Relaxed structures: MgAg2SnTe4

In MgAg2SnTe4, one Sn atom in 5 was replaced by Si or Ga. All runs used one cell of 40 atoms, in which the atoms and the lattice relaxed.

Si substituting for Sn in MgAg2SnTe4 (I-4), 1 in 5, relaxed in r2SCAN (our DFT code):
{"group": "I-4", "cell": {"a": 14.461, "c": 12.68}, "sites": [["Ag", "2b", 0, 0, 0.5], ["Ag", "2c", 0, 0.5, 0.25], ["Ag", "8g", 0.0989, 0.1968, 0.7584], ["Ag", "8g", 0.1033, 0.7036, 0.9995], ["Mg", "2d", 0, 0.5, 0.75], ["Mg", "8g", 0.0999, 0.1968, 0.2454], ["Si", "2a", 0, 0, 0], ["Sn", "8g", 0.0972, 0.7004, 0.4988], ["Te", "8g", 0.0452, 0.8621, 0.1137], ["Te", "8g", 0.0485, 0.8489, 0.627], ["Te", "8g", 0.0505, 0.3507, 0.8769], ["Te", "8g", 0.052, 0.3482, 0.3713], ["Te", "8g", 0.245, 0.7526, 0.371]]}

Si substituting for Sn in MgAg2SnTe4 (I-4), 1 in 5, relaxed in PBEsol (our DFT code):
{"group": "I-4", "cell": {"a": 14.262, "c": 12.642}, "sites": [["Ag", "2b", 0, 0, 0.5], ["Ag", "2c", 0, 0.5, 0.25], ["Ag", "8g", 0.0984, 0.1967, 0.7578], ["Ag", "8g", 0.1037, 0.704, 0.9989], ["Mg", "2d", 0, 0.5, 0.75], ["Mg", "8g", 0.0993, 0.1971, 0.2454], ["Si", "2a", 0, 0, 0], ["Sn", "8g", 0.097, 0.6999, 0.4988], ["Te", "8g", 0.0467, 0.8506, 0.627], ["Te", "8g", 0.0478, 0.8607, 0.1136], ["Te", "8g", 0.0486, 0.3483, 0.8766], ["Te", "8g", 0.0543, 0.3509, 0.3715], ["Te", "8g", 0.2454, 0.246, 0.6296]]}

Si substituting for Sn in MgAg2SnTe4 (I-4), 1 in 5, relaxed in HISS (our DFT code):
{"group": "I-4", "cell": {"a": 14.448, "c": 12.633}, "sites": [["Ag", "2b", 0, 0, 0.5], ["Ag", "2c", 0, 0.5, 0.25], ["Ag", "8g", 0.0992, 0.1972, 0.7573], ["Ag", "8g", 0.1025, 0.7034, 0.9998], ["Mg", "2d", 0, 0.5, 0.75], ["Mg", "8g", 0.0996, 0.1968, 0.2456], ["Si", "2a", 0, 0, 0], ["Sn", "8g", 0.0976, 0.7004, 0.4988], ["Te", "8g", 0.0445, 0.8636, 0.1135], ["Te", "8g", 0.0498, 0.8472, 0.6258], ["Te", "8g", 0.05, 0.347, 0.3724], ["Te", "8g", 0.0523, 0.352, 0.8776], ["Te", "8g", 0.244, 0.7509, 0.3724]]}

Si substituting for Sn in MgAg2SnTe4 (I-4), 1 in 5, relaxed in HSE06 (VASP):
{"group": "I-4", "cell": {"a": 14.477, "c": 12.665}, "sites": [["Ag", "2b", 0, 0, 0.5], ["Ag", "2c", 0, 0.5, 0.25], ["Ag", "8g", 0.099, 0.197, 0.7576], ["Ag", "8g", 0.1027, 0.7034, 0.9996], ["Mg", "2d", 0, 0.5, 0.75], ["Mg", "8g", 0.0997, 0.1967, 0.2454], ["Si", "2a", 0, 0, 0], ["Sn", "8g", 0.0975, 0.7004, 0.4988], ["Te", "8g", 0.0447, 0.8629, 0.1137], ["Te", "8g", 0.0494, 0.8482, 0.6265], ["Te", "8g", 0.051, 0.3474, 0.3717], ["Te", "8g", 0.0514, 0.3515, 0.8771], ["Te", "8g", 0.2447, 0.7515, 0.3717]]}

Ga substituting for Sn in MgAg2SnTe4 (I-4), 1 in 5, relaxed in r2SCAN (our DFT code):
{"group": "I-4", "cell": {"a": 14.449, "c": 12.719}, "sites": [["Ag", "2b", 0, 0, 0.5], ["Ag", "2c", 0, 0.5, 0.25], ["Ag", "8g", 0.0998, 0.7046, 0.0018], ["Ag", "8g", 0.1012, 0.1966, 0.7546], ["Ga", "2a", 0, 0, 0], ["Mg", "2d", 0, 0.5, 0.75], ["Mg", "8g", 0.0974, 0.1989, 0.2468], ["Sn", "8g", 0.0993, 0.7005, 0.4994], ["Te", "8g", 0.047, 0.858, 0.1193], ["Te", "8g", 0.0489, 0.849, 0.6271], ["Te", "8g", 0.0508, 0.3492, 0.875], ["Te", "8g", 0.051, 0.3502, 0.3744], ["Te", "8g", 0.2486, 0.7514, 0.3731]]}

Ga substituting for Sn in MgAg2SnTe4 (I-4), 1 in 5, relaxed in PBEsol (our DFT code):
{"group": "I-4", "cell": {"a": 14.262, "c": 12.666}, "sites": [["Ag", "2b", 0, 0, 0.5], ["Ag", "2c", 0, 0.5, 0.25], ["Ag", "8g", 0.1001, 0.7041, 0.001], ["Ag", "8g", 0.1008, 0.1969, 0.754], ["Ga", "2a", 0, 0, 0], ["Mg", "2d", 0, 0.5, 0.75], ["Mg", "8g", 0.0968, 0.199, 0.2468], ["Sn", "8g", 0.0994, 0.7005, 0.4993], ["Te", "8g", 0.0469, 0.8507, 0.6273], ["Te", "8g", 0.0492, 0.3469, 0.8748], ["Te", "8g", 0.0495, 0.8569, 0.1189], ["Te", "8g", 0.0527, 0.3526, 0.3743], ["Te", "8g", 0.2465, 0.2502, 0.6276]]}

Ga substituting for Sn in MgAg2SnTe4 (I-4), 1 in 5, relaxed in HSE06 (VASP):
{"group": "I-4", "cell": {"a": 14.464, "c": 12.693}, "sites": [["Ag", "2b", 0, 0, 0.5], ["Ag", "2c", 0, 0.5, 0.25], ["Ag", "8g", 0.0995, 0.7044, 0.0019], ["Ag", "8g", 0.1014, 0.1968, 0.754], ["Ga", "2a", 0, 0, 0], ["Mg", "2d", 0, 0.5, 0.75], ["Mg", "8g", 0.097, 0.199, 0.2466], ["Sn", "8g", 0.0994, 0.7006, 0.4996], ["Te", "8g", 0.0468, 0.8583, 0.1194], ["Te", "8g", 0.0499, 0.8484, 0.6268], ["Te", "8g", 0.0499, 0.3494, 0.3749], ["Te", "8g", 0.0517, 0.35, 0.8752], ["Te", "8g", 0.248, 0.7503, 0.3737]]}
